Relaxed structures: K3Bi

Hydrostatic pressure was applied to K3Bi. The atoms and the lattice relaxed at each pressure.

K3Bi (P63/mmc), at 1 GPa, relaxed in PBEsol (VASP):
{"group": "P6_3/mmc", "cell": {"a": 5.98, "c": 10.588}, "sites": [["Bi", "2c", "1/3", "2/3", 0.25], ["K", "2b", 0, 0, 0.25], ["K", "4f", "1/3", "2/3", 0.5826]]}

K3Bi (P63/mmc), at 1 GPa, relaxed in r2SCAN (VASP):
{"group": "P6_3/mmc", "cell": {"a": 6.036, "c": 10.666}, "sites": [["Bi", "2c", "1/3", "2/3", 0.25], ["K", "2b", 0, 0, 0.25], ["K", "4f", "1/3", "2/3", 0.5835]]}

K3Bi (P63/mmc), at 1 GPa, relaxed in LDA (CP2K):
{"group": "P6_3/mmc", "cell": {"a": 5.873, "c": 10.369}, "sites": [["Bi", "2c", "1/3", "2/3", 0.25], ["K", "2b", 0, 0, 0.25], ["K", "4f", "1/3", "2/3", 0.5836]]}

K3Bi (P63/mmc), at 2 GPa, relaxed in PBEsol (VASP):
{"group": "P6_3/mmc", "cell": {"a": 5.875, "c": 10.366}, "sites": [["Bi", "2c", "1/3", "2/3", 0.25], ["K", "2b", 0, 0, 0.25], ["K", "4f", "1/3", "2/3", 0.5835]]}

K3Bi (P63/mmc), at 2 GPa, relaxed in r2SCAN (VASP):
{"group": "P6_3/mmc", "cell": {"a": 5.931, "c": 10.441}, "sites": [["Bi", "2c", "1/3", "2/3", 0.25], ["K", "2b", 0, 0, 0.25], ["K", "4f", "1/3", "2/3", 0.5845]]}

K3Bi (P63/mmc), at 2 GPa, relaxed in LDA (CP2K):
{"group": "P6_3/mmc", "cell": {"a": 5.778, "c": 10.162}, "sites": [["Bi", "2c", "1/3", "2/3", 0.25], ["K", "2b", 0, 0, 0.25], ["K", "4f", "1/3", "2/3", 0.5845]]}

K3Bi (P63/mmc), at 4 GPa, relaxed in PBEsol (VASP):
{"group": "P6_3/mmc", "cell": {"a": 5.72, "c": 10.029}, "sites": [["Bi", "2c", "1/3", "2/3", 0.25], ["K", "2b", 0, 0, 0.25], ["K", "4f", "1/3", "2/3", 0.585]]}

K3Bi (P63/mmc), at 4 GPa, relaxed in LDA (ABINIT):
{"group": "P6_3/mmc", "cell": {"a": 5.632, "c": 9.844}, "sites": [["Bi", "2c", "1/3", "2/3", 0.25], ["K", "2b", 0, 0, 0.25], ["K", "4f", "1/3", "2/3", 0.5862]]}

K3Bi (P63/mmc), at 4 GPa, relaxed in r2SCAN (VASP):
{"group": "P6_3/mmc", "cell": {"a": 5.777, "c": 10.099}, "sites": [["Bi", "2c", "1/3", "2/3", 0.25], ["K", "2b", 0, 0, 0.25], ["K", "4f", "1/3", "2/3", 0.5861]]}
